Crystal record: TaNb2Pt3 (P4/mmm)

TaNb2Pt3 was derived from TaNb2Rh3 (P4/mmm) by replacing Rh by Pt.

Method
PBEsol: plane-wave DFT, gave the structure
MACE-MPA-0: machine-learned potential, relaxed for itself

Computing times, on virtual CPUs of a shared AMD EPYC server
Method | k-points | One run
PBEsol | 12×12×3 | 23 s on 1 CPU
r2SCAN | 12×12×3 | 27 s on 1 CPU
HSE06 | 10×10×3 | 35 s on 4 CPUs
HISS | 10×10×3 | 58 s on 4 CPUs
MACE-MPA-0 | n/a | under 1 s on 1 CPU
PBEsol+DMFT (w2dynamics) | 16×16×4 | not given
One run is the wall time to compute the 6-atom cell from scratch, at fixed geometry with those k-points, plus any analysis of its bands, orbitals and charges, which differs between methods. DMFT's k-points and times are for primitive cells, which can have fewer atoms, and one run covers its bands and all the iterations of its loop.

The plasma energy is the unscreened one, from the bands' slopes on the Fermi surface, which was sampled on a fine grid of its own, and not on the k-mesh. It is not the plasmon's energy, which is shifted by transitions between bands. Among metals that have been measured, Drude fits to optical data mostly come within 10% of such values for simple and noble metals. They are up to about 40% lower for transition metals and their compounds, and lower still for strongly correlated ones. The mean over directions is a root mean square. Spin-orbit coupling can matter with Pt and Ta: in tests on metals with 5d elements, it lowered the plasma energy by 5% typically and 17% at most. The resistivity is only the part that phonons cause in a perfect, ordered crystal, by the Boltzmann equation with harmonic phonons and no thermal expansion. In tests, half of 74 compounds measured 1.1 to 2 times r2SCAN's value, or 1.2 to 2.1 times PBEsol's, in part from their defects. A quarter measured more, carbides often several times as much, and a few about a third less than was computed. Spin-orbit coupling is left out, and can matter with Pt or Ta: in tests with Ta, W, Re, Ir and Pt, leaving it out put the resistivity 4 to 36% low. The mean over directions is the inverse of the mean conductivity, and is near a polycrystal's value.

Structure
data_TaNb2Pt3
_symmetry_space_group_name_H-M 'P4/mmm'
_symmetry_Int_Tables_number 123
_cell_length_a 2.789
_cell_length_b 2.789
_cell_length_c 12.237
_cell_angle_alpha 90
_cell_angle_beta 90
_cell_angle_gamma 90
loop_
_atom_site_label
_atom_site_fract_x
_atom_site_fract_y
_atom_site_fract_z
Nb1 0 0 0.3335
Pt1 0.5 0.5 0.5
Pt2 0.5 0.5 0.1654
Ta1 0 0 0

Stability
At 0 K, PBEsol finds no imaginary vibration in a supercell of 300 atoms.

Properties
Method | Formation energy (eV/atom) | Volume per atom (Å³) | Resistivity from phonons at 300 K (mean over directions), in μΩ cm | Drude plasma energy (mean over directions), in eV
PBEsol | −0.672 | 15.86 | 10.2 | 6.49
MACE-MPA-0 | −0.659 | 16.44 | n/a | n/a

It has no band gap in PBEsol, and the states at the Fermi level are mainly Nb d, Pt d and Ta d. It has none in HSE06 or HISS either. Dynamical mean-field theory (PBEsol+DMFT in w2dynamics; U = 3 eV and J = 0.48 eV on Nb d) describes the paramagnet at 600 K. Such results depend on U and J. The paramagnet is a Fermi liquid. It has a mass enhancement of 1.1 and no large unscreened d moment.